Relaxed structures: MgHg5Se4Te2

Biaxial strain was applied to MgHg5Se4Te2 in the (0001) plane. Positive strain is tensile. Indices refer to the conventional cell of the ordered crystal (P3m1). The atoms and the rest of the lattice relaxed, so that the only stress is the imposed one.

MgHg5Se4Te2 (P3m1), relaxed in LDA (VASP):
{"group": "P3m1", "cell": {"a": 4.374, "c": 21.417}, "sites": [["Hg", "1b", "1/3", "2/3", 0.3376], ["Hg", "1b", "1/3", "2/3", 0.9958], ["Hg", "1c", "2/3", "1/3", 0.1769], ["Hg", "1c", "2/3", "1/3", 0.5004], ["Hg", "1c", "2/3", "1/3", 0.8345], ["Mg", "1b", "1/3", "2/3", 0.6532], ["Se", "1b", "1/3", "2/3", 0.4616], ["Se", "1c", "2/3", "1/3", 0.2999], ["Se", "1c", "2/3", "1/3", 0.6246], ["Se", "1c", "2/3", "1/3", 0.9572], ["Te", "1b", "1/3", "2/3", 0.1264], ["Te", "1b", "1/3", "2/3", 0.7836]]}

MgHg5Se4Te2 (P3m1), relaxed in SG4 (VASP):
{"group": "P3m1", "cell": {"a": 4.417, "c": 21.585}, "sites": [["Hg", "1b", "1/3", "2/3", 0.3376], ["Hg", "1b", "1/3", "2/3", 0.9955], ["Hg", "1c", "2/3", "1/3", 0.1768], ["Hg", "1c", "2/3", "1/3", 0.5005], ["Hg", "1c", "2/3", "1/3", 0.8342], ["Mg", "1b", "1/3", "2/3", 0.6531], ["Se", "1b", "1/3", "2/3", 0.462], ["Se", "1c", "2/3", "1/3", 0.3], ["Se", "1c", "2/3", "1/3", 0.6249], ["Se", "1c", "2/3", "1/3", 0.9571], ["Te", "1b", "1/3", "2/3", 0.1265], ["Te", "1b", "1/3", "2/3", 0.7835]]}

MgHg5Se4Te2 (P3m1), relaxed in LC-ωPBE (our DFT code):
{"group": "P3m1", "cell": {"a": 4.367, "c": 21.313}, "sites": [["Hg", "1b", "1/3", "2/3", 0.3367], ["Hg", "1b", "1/3", "2/3", 0.9966], ["Hg", "1c", "2/3", "1/3", 0.1757], ["Hg", "1c", "2/3", "1/3", 0.4995], ["Hg", "1c", "2/3", "1/3", 0.8345], ["Mg", "1b", "1/3", "2/3", 0.6548], ["Se", "1b", "1/3", "2/3", 0.461], ["Se", "1c", "2/3", "1/3", 0.2995], ["Se", "1c", "2/3", "1/3", 0.6229], ["Se", "1c", "2/3", "1/3", 0.9579], ["Te", "1b", "1/3", "2/3", 0.1273], ["Te", "1b", "1/3", "2/3", 0.7852]]}

MgHg5Se4Te2 (P3m1), -2% biaxial strain in the (0001) plane, relaxed in r2SCAN (our DFT code):
{"group": "P3m1", "cell": {"a": 4.353, "c": 22.172}, "sites": [["Hg", "1b", "1/3", "2/3", 0.3393], ["Hg", "1b", "1/3", "2/3", 0.9974], ["Hg", "1c", "2/3", "1/3", 0.1786], ["Hg", "1c", "2/3", "1/3", 0.5017], ["Hg", "1c", "2/3", "1/3", 0.8361], ["Mg", "1b", "1/3", "2/3", 0.6547], ["Se", "1b", "1/3", "2/3", 0.4602], ["Se", "1c", "2/3", "1/3", 0.2983], ["Se", "1c", "2/3", "1/3", 0.6232], ["Se", "1c", "2/3", "1/3", 0.9555], ["Te", "1b", "1/3", "2/3", 0.1249], ["Te", "1b", "1/3", "2/3", 0.7819]]}

MgHg5Se4Te2 (P3m1), -2% biaxial strain in the (0001) plane, relaxed in PBEsol (our DFT code):
{"group": "P3m1", "cell": {"a": 4.323, "c": 21.981}, "sites": [["Hg", "1b", "1/3", "2/3", 0.3389], ["Hg", "1b", "1/3", "2/3", 0.9974], ["Hg", "1c", "2/3", "1/3", 0.1785], ["Hg", "1c", "2/3", "1/3", 0.5012], ["Hg", "1c", "2/3", "1/3", 0.8366], ["Mg", "1b", "1/3", "2/3", 0.6547], ["Se", "1b", "1/3", "2/3", 0.4599], ["Se", "1c", "2/3", "1/3", 0.2982], ["Se", "1c", "2/3", "1/3", 0.6226], ["Se", "1c", "2/3", "1/3", 0.956], ["Te", "1b", "1/3", "2/3", 0.125], ["Te", "1b", "1/3", "2/3", 0.7826]]}

MgHg5Se4Te2 (P3m1), -2% biaxial strain in the (0001) plane, relaxed in LDA (VASP):
{"group": "P3m1", "cell": {"a": 4.287, "c": 21.815}, "sites": [["Hg", "1b", "1/3", "2/3", 0.3391], ["Hg", "1b", "1/3", "2/3", 0.9975], ["Hg", "1c", "2/3", "1/3", 0.1785], ["Hg", "1c", "2/3", "1/3", 0.5016], ["Hg", "1c", "2/3", "1/3", 0.8364], ["Mg", "1b", "1/3", "2/3", 0.6546], ["Se", "1b", "1/3", "2/3", 0.46], ["Se", "1c", "2/3", "1/3", 0.2982], ["Se", "1c", "2/3", "1/3", 0.6229], ["Se", "1c", "2/3", "1/3", 0.9558], ["Te", "1b", "1/3", "2/3", 0.1248], ["Te", "1b", "1/3", "2/3", 0.7822]]}

MgHg5Se4Te2 (P3m1), -2% biaxial strain in the (0001) plane, relaxed in LC-ωPBE (our DFT code):
{"group": "P3m1", "cell": {"a": 4.279, "c": 21.673}, "sites": [["Hg", "1b", "1/3", "2/3", 0.3382], ["Hg", "1b", "1/3", "2/3", 0.998], ["Hg", "1c", "2/3", "1/3", 0.1774], ["Hg", "1c", "2/3", "1/3", 0.5008], ["Hg", "1c", "2/3", "1/3", 0.8364], ["Mg", "1b", "1/3", "2/3", 0.6561], ["Se", "1b", "1/3", "2/3", 0.4595], ["Se", "1c", "2/3", "1/3", 0.298], ["Se", "1c", "2/3", "1/3", 0.6215], ["Se", "1c", "2/3", "1/3", 0.9566], ["Te", "1b", "1/3", "2/3", 0.1257], ["Te", "1b", "1/3", "2/3", 0.7837]]}

MgHg5Se4Te2 (P3m1), -1% biaxial strain in the (0001) plane, relaxed in r2SCAN (our DFT code):
{"group": "P3m1", "cell": {"a": 4.398, "c": 21.982}, "sites": [["Hg", "1b", "1/3", "2/3", 0.3385], ["Hg", "1b", "1/3", "2/3", 0.9965], ["Hg", "1c", "2/3", "1/3", 0.1779], ["Hg", "1c", "2/3", "1/3", 0.501], ["Hg", "1c", "2/3", "1/3", 0.8353], ["Mg", "1b", "1/3", "2/3", 0.654], ["Se", "1b", "1/3", "2/3", 0.461], ["Se", "1c", "2/3", "1/3", 0.2991], ["Se", "1c", "2/3", "1/3", 0.6239], ["Se", "1c", "2/3", "1/3", 0.9562], ["Te", "1b", "1/3", "2/3", 0.1257], ["Te", "1b", "1/3", "2/3", 0.7826]]}

MgHg5Se4Te2 (P3m1), -1% biaxial strain in the (0001) plane, relaxed in PBEsol (our DFT code):
{"group": "P3m1", "cell": {"a": 4.367, "c": 21.785}, "sites": [["Hg", "1b", "1/3", "2/3", 0.3382], ["Hg", "1b", "1/3", "2/3", 0.9966], ["Hg", "1c", "2/3", "1/3", 0.1777], ["Hg", "1c", "2/3", "1/3", 0.5006], ["Hg", "1c", "2/3", "1/3", 0.8357], ["Mg", "1b", "1/3", "2/3", 0.654], ["Se", "1b", "1/3", "2/3", 0.4607], ["Se", "1c", "2/3", "1/3", 0.299], ["Se", "1c", "2/3", "1/3", 0.6234], ["Se", "1c", "2/3", "1/3", 0.9567], ["Te", "1b", "1/3", "2/3", 0.1258], ["Te", "1b", "1/3", "2/3", 0.7833]]}

MgHg5Se4Te2 (P3m1), -1% biaxial strain in the (0001) plane, relaxed in LDA (VASP):
{"group": "P3m1", "cell": {"a": 4.33, "c": 21.614}, "sites": [["Hg", "1b", "1/3", "2/3", 0.3383], ["Hg", "1b", "1/3", "2/3", 0.9966], ["Hg", "1c", "2/3", "1/3", 0.1777], ["Hg", "1c", "2/3", "1/3", 0.501], ["Hg", "1c", "2/3", "1/3", 0.8355], ["Mg", "1b", "1/3", "2/3", 0.6539], ["Se", "1b", "1/3", "2/3", 0.4608], ["Se", "1c", "2/3", "1/3", 0.299], ["Se", "1c", "2/3", "1/3", 0.6238], ["Se", "1c", "2/3", "1/3", 0.9566], ["Te", "1b", "1/3", "2/3", 0.1256], ["Te", "1b", "1/3", "2/3", 0.7829]]}

MgHg5Se4Te2 (P3m1), -1% biaxial strain in the (0001) plane, relaxed in LC-ωPBE (our DFT code):
{"group": "P3m1", "cell": {"a": 4.323, "c": 21.492}, "sites": [["Hg", "1b", "1/3", "2/3", 0.3375], ["Hg", "1b", "1/3", "2/3", 0.9973], ["Hg", "1c", "2/3", "1/3", 0.1765], ["Hg", "1c", "2/3", "1/3", 0.5001], ["Hg", "1c", "2/3", "1/3", 0.8354], ["Mg", "1b", "1/3", "2/3", 0.6555], ["Se", "1b", "1/3", "2/3", 0.4603], ["Se", "1c", "2/3", "1/3", 0.2988], ["Se", "1c", "2/3", "1/3", 0.6222], ["Se", "1c", "2/3", "1/3", 0.9573], ["Te", "1b", "1/3", "2/3", 0.1265], ["Te", "1b", "1/3", "2/3", 0.7844]]}

MgHg5Se4Te2 (P3m1), +1% biaxial strain in the (0001) plane, relaxed in r2SCAN (our DFT code):
{"group": "P3m1", "cell": {"a": 4.487, "c": 21.614}, "sites": [["Hg", "1b", "1/3", "2/3", 0.3371], ["Hg", "1b", "1/3", "2/3", 0.995], ["Hg", "1c", "2/3", "1/3", 0.1763], ["Hg", "1c", "2/3", "1/3", 0.4998], ["Hg", "1c", "2/3", "1/3", 0.8335], ["Mg", "1b", "1/3", "2/3", 0.6528], ["Se", "1b", "1/3", "2/3", 0.4624], ["Se", "1c", "2/3", "1/3", 0.3006], ["Se", "1c", "2/3", "1/3", 0.6253], ["Se", "1c", "2/3", "1/3", 0.9576], ["Te", "1b", "1/3", "2/3", 0.1272], ["Te", "1b", "1/3", "2/3", 0.784]]}

MgHg5Se4Te2 (P3m1), +1% biaxial strain in the (0001) plane, relaxed in PBEsol (our DFT code):
{"group": "P3m1", "cell": {"a": 4.455, "c": 21.405}, "sites": [["Hg", "1b", "1/3", "2/3", 0.3368], ["Hg", "1b", "1/3", "2/3", 0.995], ["Hg", "1c", "2/3", "1/3", 0.1762], ["Hg", "1c", "2/3", "1/3", 0.4996], ["Hg", "1c", "2/3", "1/3", 0.8338], ["Mg", "1b", "1/3", "2/3", 0.6526], ["Se", "1b", "1/3", "2/3", 0.4623], ["Se", "1c", "2/3", "1/3", 0.3006], ["Se", "1c", "2/3", "1/3", 0.6251], ["Se", "1c", "2/3", "1/3", 0.958], ["Te", "1b", "1/3", "2/3", 0.1273], ["Te", "1b", "1/3", "2/3", 0.7845]]}

MgHg5Se4Te2 (P3m1), +1% biaxial strain in the (0001) plane, relaxed in LDA (VASP):
{"group": "P3m1", "cell": {"a": 4.418, "c": 21.222}, "sites": [["Hg", "1b", "1/3", "2/3", 0.3369], ["Hg", "1b", "1/3", "2/3", 0.995], ["Hg", "1c", "2/3", "1/3", 0.1762], ["Hg", "1c", "2/3", "1/3", 0.4999], ["Hg", "1c", "2/3", "1/3", 0.8336], ["Mg", "1b", "1/3", "2/3", 0.6524], ["Se", "1b", "1/3", "2/3", 0.4624], ["Se", "1c", "2/3", "1/3", 0.3007], ["Se", "1c", "2/3", "1/3", 0.6255], ["Se", "1c", "2/3", "1/3", 0.9579], ["Te", "1b", "1/3", "2/3", 0.1272], ["Te", "1b", "1/3", "2/3", 0.7842]]}

MgHg5Se4Te2 (P3m1), +1% biaxial strain in the (0001) plane, relaxed in LC-ωPBE (our DFT code):
{"group": "P3m1", "cell": {"a": 4.41, "c": 21.143}, "sites": [["Hg", "1b", "1/3", "2/3", 0.3362], ["Hg", "1b", "1/3", "2/3", 0.996], ["Hg", "1c", "2/3", "1/3", 0.1748], ["Hg", "1c", "2/3", "1/3", 0.499], ["Hg", "1c", "2/3", "1/3", 0.8336], ["Mg", "1b", "1/3", "2/3", 0.6542], ["Se", "1b", "1/3", "2/3", 0.4618], ["Se", "1c", "2/3", "1/3", 0.3002], ["Se", "1c", "2/3", "1/3", 0.6236], ["Se", "1c", "2/3", "1/3", 0.9585], ["Te", "1b", "1/3", "2/3", 0.1281], ["Te", "1b", "1/3", "2/3", 0.7858]]}

MgHg5Se4Te2 (P3m1), +2% biaxial strain in the (0001) plane, relaxed in r2SCAN (our DFT code):
{"group": "P3m1", "cell": {"a": 4.531, "c": 21.437}, "sites": [["Hg", "1b", "1/3", "2/3", 0.3365], ["Hg", "1b", "1/3", "2/3", 0.9943], ["Hg", "1c", "2/3", "1/3", 0.1756], ["Hg", "1c", "2/3", "1/3", 0.4993], ["Hg", "1c", "2/3", "1/3", 0.8327], ["Mg", "1b", "1/3", "2/3", 0.6522], ["Se", "1b", "1/3", "2/3", 0.4631], ["Se", "1c", "2/3", "1/3", 0.3014], ["Se", "1c", "2/3", "1/3", 0.6259], ["Se", "1c", "2/3", "1/3", 0.9582], ["Te", "1b", "1/3", "2/3", 0.128], ["Te", "1b", "1/3", "2/3", 0.7846]]}

MgHg5Se4Te2 (P3m1), +2% biaxial strain in the (0001) plane, relaxed in PBEsol (our DFT code):
{"group": "P3m1", "cell": {"a": 4.499, "c": 21.219}, "sites": [["Hg", "1b", "1/3", "2/3", 0.3363], ["Hg", "1b", "1/3", "2/3", 0.9943], ["Hg", "1c", "2/3", "1/3", 0.1754], ["Hg", "1c", "2/3", "1/3", 0.4992], ["Hg", "1c", "2/3", "1/3", 0.8328], ["Mg", "1b", "1/3", "2/3", 0.6518], ["Se", "1b", "1/3", "2/3", 0.4631], ["Se", "1c", "2/3", "1/3", 0.3014], ["Se", "1c", "2/3", "1/3", 0.6259], ["Se", "1c", "2/3", "1/3", 0.9585], ["Te", "1b", "1/3", "2/3", 0.1281], ["Te", "1b", "1/3", "2/3", 0.785]]}

MgHg5Se4Te2 (P3m1), +2% biaxial strain in the (0001) plane, relaxed in LDA (VASP):
{"group": "P3m1", "cell": {"a": 4.462, "c": 21.029}, "sites": [["Hg", "1b", "1/3", "2/3", 0.3363], ["Hg", "1b", "1/3", "2/3", 0.9942], ["Hg", "1c", "2/3", "1/3", 0.1754], ["Hg", "1c", "2/3", "1/3", 0.4994], ["Hg", "1c", "2/3", "1/3", 0.8326], ["Mg", "1b", "1/3", "2/3", 0.6515], ["Se", "1b", "1/3", "2/3", 0.4632], ["Se", "1c", "2/3", "1/3", 0.3016], ["Se", "1c", "2/3", "1/3", 0.6263], ["Se", "1c", "2/3", "1/3", 0.9585], ["Te", "1b", "1/3", "2/3", 0.128], ["Te", "1b", "1/3", "2/3", 0.7847]]}

MgHg5Se4Te2 (P3m1), +2% biaxial strain in the (0001) plane, relaxed in SG4 (VASP):
{"group": "P3m1", "cell": {"a": 4.506, "c": 21.196}, "sites": [["Hg", "1b", "1/3", "2/3", 0.3364], ["Hg", "1b", "1/3", "2/3", 0.9939], ["Hg", "1c", "2/3", "1/3", 0.1753], ["Hg", "1c", "2/3", "1/3", 0.4997], ["Hg", "1c", "2/3", "1/3", 0.8321], ["Mg", "1b", "1/3", "2/3", 0.6513], ["Se", "1b", "1/3", "2/3", 0.4637], ["Se", "1c", "2/3", "1/3", 0.3017], ["Se", "1c", "2/3", "1/3", 0.6266], ["Se", "1c", "2/3", "1/3", 0.9583], ["Te", "1b", "1/3", "2/3", 0.1281], ["Te", "1b", "1/3", "2/3", 0.7846]]}

MgHg5Se4Te2 (P3m1), +2% biaxial strain in the (0001) plane, relaxed in LC-ωPBE (our DFT code):
{"group": "P3m1", "cell": {"a": 4.454, "c": 20.976}, "sites": [["Hg", "1b", "1/3", "2/3", 0.3357], ["Hg", "1b", "1/3", "2/3", 0.9954], ["Hg", "1c", "2/3", "1/3", 0.174], ["Hg", "1c", "2/3", "1/3", 0.4986], ["Hg", "1c", "2/3", "1/3", 0.8326], ["Mg", "1b", "1/3", "2/3", 0.6536], ["Se", "1b", "1/3", "2/3", 0.4625], ["Se", "1c", "2/3", "1/3", 0.3009], ["Se", "1c", "2/3", "1/3", 0.6242], ["Se", "1c", "2/3", "1/3", 0.959], ["Te", "1b", "1/3", "2/3", 0.1288], ["Te", "1b", "1/3", "2/3", 0.7864]]}

MgHg5Se4Te2 (P3m1), +2% biaxial strain in the (0001) plane, other dimensions held, relaxed in r2SCAN (our DFT code):
{"group": "P3m1", "cell": {"a": 4.531, "c": 21.796}, "sites": [["Hg", "1b", "1/3", "2/3", 0.337], ["Hg", "1b", "1/3", "2/3", 0.9951], ["Hg", "1c", "2/3", "1/3", 0.176], ["Hg", "1c", "2/3", "1/3", 0.4996], ["Hg", "1c", "2/3", "1/3", 0.8336], ["Mg", "1b", "1/3", "2/3", 0.6532], ["Se", "1b", "1/3", "2/3", 0.4622], ["Se", "1c", "2/3", "1/3", 0.3004], ["Se", "1c", "2/3", "1/3", 0.625], ["Se", "1c", "2/3", "1/3", 0.9577], ["Te", "1b", "1/3", "2/3", 0.1275], ["Te", "1b", "1/3", "2/3", 0.7846]]}

MgHg5Se4Te2 (P3m1), +2% biaxial strain in the (0001) plane, other dimensions held, relaxed in PBEsol (our DFT code):
{"group": "P3m1", "cell": {"a": 4.499, "c": 21.593}, "sites": [["Hg", "1b", "1/3", "2/3", 0.3367], ["Hg", "1b", "1/3", "2/3", 0.9952], ["Hg", "1c", "2/3", "1/3", 0.1758], ["Hg", "1c", "2/3", "1/3", 0.4993], ["Hg", "1c", "2/3", "1/3", 0.8339], ["Mg", "1b", "1/3", "2/3", 0.6531], ["Se", "1b", "1/3", "2/3", 0.462], ["Se", "1c", "2/3", "1/3", 0.3002], ["Se", "1c", "2/3", "1/3", 0.6246], ["Se", "1c", "2/3", "1/3", 0.9581], ["Te", "1b", "1/3", "2/3", 0.1276], ["Te", "1b", "1/3", "2/3", 0.7853]]}

MgHg5Se4Te2 (P3m1), +2% biaxial strain in the (0001) plane, other dimensions held, relaxed in LDA (VASP):
{"group": "P3m1", "cell": {"a": 4.462, "c": 21.417}, "sites": [["Hg", "1b", "1/3", "2/3", 0.3367], ["Hg", "1b", "1/3", "2/3", 0.9952], ["Hg", "1c", "2/3", "1/3", 0.1758], ["Hg", "1c", "2/3", "1/3", 0.4995], ["Hg", "1c", "2/3", "1/3", 0.8338], ["Mg", "1b", "1/3", "2/3", 0.653], ["Se", "1b", "1/3", "2/3", 0.462], ["Se", "1c", "2/3", "1/3", 0.3003], ["Se", "1c", "2/3", "1/3", 0.6249], ["Se", "1c", "2/3", "1/3", 0.9581], ["Te", "1b", "1/3", "2/3", 0.1275], ["Te", "1b", "1/3", "2/3", 0.7851]]}

MgHg5Se4Te2 (P3m1), +2% biaxial strain in the (0001) plane, other dimensions held, relaxed in LC-ωPBE (our DFT code):
{"group": "P3m1", "cell": {"a": 4.454, "c": 21.314}, "sites": [["Hg", "1b", "1/3", "2/3", 0.336], ["Hg", "1b", "1/3", "2/3", 0.9962], ["Hg", "1c", "2/3", "1/3", 0.1744], ["Hg", "1c", "2/3", "1/3", 0.4987], ["Hg", "1c", "2/3", "1/3", 0.8336], ["Mg", "1b", "1/3", "2/3", 0.6546], ["Se", "1b", "1/3", "2/3", 0.4615], ["Se", "1c", "2/3", "1/3", 0.2999], ["Se", "1c", "2/3", "1/3", 0.6232], ["Se", "1c", "2/3", "1/3", 0.9586], ["Te", "1b", "1/3", "2/3", 0.1284], ["Te", "1b", "1/3", "2/3", 0.7866]]}
